Relaxed structures: ZrAg4

In ZrAg4, a fraction x of the Zr atoms was replaced by Ti. Every composition used one cell of 10 atoms with 2 of these sites, and the atoms and the lattice relaxed.

ZrAg4 (C2/m), relaxed in r2SCAN (our DFT code):
{"group": "C2/m", "cell": {"a": 5.139, "b": 14.704, "c": 2.913, "beta": 124.52}, "sites": [["Ag", "4g", 0, 0.2005, 0], ["Ag", "4g", 0, 0.3963, 0], ["Zr", "2a", 0, 0, 0]]}

ZrAg4 (started in C2/m), relaxed in PBEsol (our DFT code) (doubtful: it relaxed to a cell whose proportions differ from the given one's by over 8%):
{"group": "Immm", "cell": {"a": 2.886, "b": 4.187, "c": 14.5}, "sites": [["Ag", "4i", 0, 0, 0.2007], ["Ag", "4i", 0, 0, 0.3967], ["Zr", "2a", 0, 0, 0]]}

ZrAg4 (started in C2/m), relaxed in vdW-DF3-opt2 (Quantum ESPRESSO):
{"group": "Immm", "cell": {"a": 2.912, "b": 4.225, "c": 14.632}, "sites": [["Ag", "4i", 0, 0, 0.2004], ["Ag", "4i", 0, 0, 0.3971], ["Zr", "2a", 0, 0, 0]]}

ZrAg4 (started in C2/m), relaxed in r2SCAN+D3(BJ) (our DFT code):
{"group": "Immm", "cell": {"a": 2.891, "b": 4.208, "c": 14.593}, "sites": [["Ag", "4i", 0, 0, 0.2006], ["Ag", "4i", 0, 0, 0.3962], ["Zr", "2a", 0, 0, 0]]}

ZrAg4 (C2/m), relaxed in HSE06 (our DFT code):
{"group": "C2/m", "cell": {"a": 5.18, "b": 14.743, "c": 2.916, "beta": 124.25}, "sites": [["Ag", "4g", 0, 0.2, 0], ["Ag", "4g", 0, 0.3971, 0], ["Zr", "2a", 0, 0, 0]]}

ZrAg4 (started in C2/m), relaxed in LDA (SIESTA):
{"group": "Immm", "cell": {"a": 2.84, "b": 4.16, "c": 14.298}, "sites": [["Ag", "4i", 0, 0, 0.2007], ["Ag", "4i", 0, 0, 0.3964], ["Zr", "2a", 0, 0, 0]]}

ZrTiAg8 (C2/m), relaxed in vdW-DF3-opt2 (Quantum ESPRESSO):
{"group": "C2/m", "cell": {"a": 5.097, "b": 14.45, "c": 5.093, "beta": 111.52}, "sites": [["Ag", "4g", 0, 0.1967, 0], ["Ag", "4g", 0, 0.3988, 0], ["Ag", "4h", 0, 0.1001, 0.5], ["Ag", "4h", 0, 0.2983, 0.5], ["Ti", "2a", 0, 0, 0], ["Zr", "2d", 0, 0.5, 0.5]]}

ZrTiAg8 (C2/m), relaxed in r2SCAN+D3(BJ) (our DFT code):
{"group": "C2/m", "cell": {"a": 5.07, "b": 14.389, "c": 5.066, "beta": 111.61}, "sites": [["Ag", "4g", 0, 0.1967, 0], ["Ag", "4g", 0, 0.3982, 0], ["Ag", "4h", 0, 0.1006, 0.5], ["Ag", "4h", 0, 0.298, 0.5], ["Ti", "2a", 0, 0, 0], ["Zr", "2d", 0, 0.5, 0.5]]}

ZrTiAg8 (C2/m), relaxed in HSE06 (our DFT code):
{"group": "C2/m", "cell": {"a": 5.137, "b": 14.581, "c": 5.134, "beta": 111.96}, "sites": [["Ag", "4g", 0, 0.1961, 0], ["Ag", "4g", 0, 0.3987, 0], ["Ag", "4h", 0, 0.1003, 0.5], ["Ag", "4h", 0, 0.2987, 0.5], ["Ti", "2a", 0, 0, 0], ["Zr", "2d", 0, 0.5, 0.5]]}

ZrTiAg8 (C2/m), relaxed in LDA (SIESTA):
{"group": "C2/m", "cell": {"a": 5.004, "b": 14.114, "c": 4.999, "beta": 111.88}, "sites": [["Ag", "4g", 0, 0.197, 0], ["Ag", "4g", 0, 0.3981, 0], ["Ag", "4h", 0, 0.1005, 0.5], ["Ag", "4h", 0, 0.298, 0.5], ["Ti", "2a", 0, 0, 0], ["Zr", "2d", 0, 0.5, 0.5]]}

TiAg4 (Immm), relaxed in r2SCAN (our DFT code):
{"group": "Immm", "cell": {"a": 2.839, "b": 4.16, "c": 14.369}, "sites": [["Ag", "4i", 0, 0, 0.198], ["Ag", "4i", 0, 0, 0.4013], ["Ti", "2a", 0, 0, 0]]}

TiAg4 (Immm), relaxed in PBEsol (our DFT code) (doubtful: it relaxed to a cell whose proportions differ from the given one's by over 8%):
{"group": "Immm", "cell": {"a": 2.816, "b": 4.111, "c": 14.193}, "sites": [["Ag", "4i", 0, 0, 0.1984], ["Ag", "4i", 0, 0, 0.4013], ["Ti", "2a", 0, 0, 0]]}

TiAg4 (Immm), relaxed in r2SCAN+D3(BJ) (our DFT code):
{"group": "Immm", "cell": {"a": 2.821, "b": 4.125, "c": 14.258}, "sites": [["Ag", "4i", 0, 0, 0.1982], ["Ag", "4i", 0, 0, 0.4012], ["Ti", "2a", 0, 0, 0]]}

TiAg4 (Immm), relaxed in HSE06 (our DFT code):
{"group": "Immm", "cell": {"a": 2.838, "b": 4.198, "c": 14.458}, "sites": [["Ag", "4i", 0, 0, 0.1976], ["Ag", "4i", 0, 0, 0.4014], ["Ti", "2a", 0, 0, 0]]}

TiAg4 (started in Immm), relaxed in LDA (SIESTA):
{"group": "C2/m", "cell": {"a": 4.935, "b": 13.973, "c": 2.776, "beta": 124.21}, "sites": [["Ag", "4g", 0, 0.1984, 0], ["Ag", "4g", 0, 0.4011, 0], ["Ti", "2a", 0, 0, 0]]}
